Relaxed structures: FeNiCl4

A uniaxial stress strained FeNiCl4 along [010]. Positive strain is tensile. Indices refer to the conventional cell of the ordered crystal (C2/m). On the hexagonal axes of the simpler crystal in which Fe and Ni aren't told apart, [010] is of the type <11-20>. The atoms and the rest of the lattice relaxed, so that the only stress is the imposed one.

FeNiCl4 (C2/m), -1.6% uniaxial strain along [010], spin-polarized, relaxed in rev-vdW-DF2 (VASP):
{"group": "C2/m", "cell": {"a": 11.664, "b": 3.414, "c": 6.088, "beta": 99.9}, "sites": [["Cl", "4i", 0.1162, 0, 0.3729], ["Cl", "4i", 0.1198, 0.5, 0.8651], ["Fe", "2a", 0, 0, 0], ["Ni", "2d", 0, 0.5, 0.5]]}

FeNiCl4 (C2/m), -0.8% uniaxial strain along [010], spin-polarized, relaxed in rev-vdW-DF2 (VASP):
{"group": "C2/m", "cell": {"a": 11.647, "b": 3.441, "c": 6.072, "beta": 100.04}, "sites": [["Cl", "4i", 0.1161, 0, 0.3738], ["Cl", "4i", 0.1196, 0.5, 0.8661], ["Fe", "2a", 0, 0, 0], ["Ni", "2d", 0, 0.5, 0.5]]}

FeNiCl4 (C2/m), +0.8% uniaxial strain along [010], spin-polarized, relaxed in rev-vdW-DF2 (VASP):
{"group": "C2/m", "cell": {"a": 11.614, "b": 3.497, "c": 6.043, "beta": 100.32}, "sites": [["Cl", "4i", 0.1158, 0, 0.3756], ["Cl", "4i", 0.1193, 0.5, 0.868], ["Fe", "2a", 0, 0, 0], ["Ni", "2d", 0, 0.5, 0.5]]}

FeNiCl4 (C2/m), +1.6% uniaxial strain along [010], spin-polarized, relaxed in rev-vdW-DF2 (VASP):
{"group": "C2/m", "cell": {"a": 11.597, "b": 3.525, "c": 6.028, "beta": 100.45}, "sites": [["Cl", "4i", 0.1157, 0, 0.3764], ["Cl", "4i", 0.1192, 0.5, 0.8688], ["Fe", "2a", 0, 0, 0], ["Ni", "2d", 0, 0.5, 0.5]]}

FeNiCl4 (C2/m), +1.6% uniaxial strain along [010], other dimensions held, spin-polarized, relaxed in rev-vdW-DF2 (VASP):
{"group": "C2/m", "cell": {"a": 11.631, "b": 3.525, "c": 6.057, "beta": 100.18}, "sites": [["Cl", "4i", 0.1151, 0, 0.3749], ["Cl", "4i", 0.1185, 0.5, 0.8674], ["Fe", "2a", 0, 0, 0], ["Ni", "2d", 0, 0.5, 0.5]]}
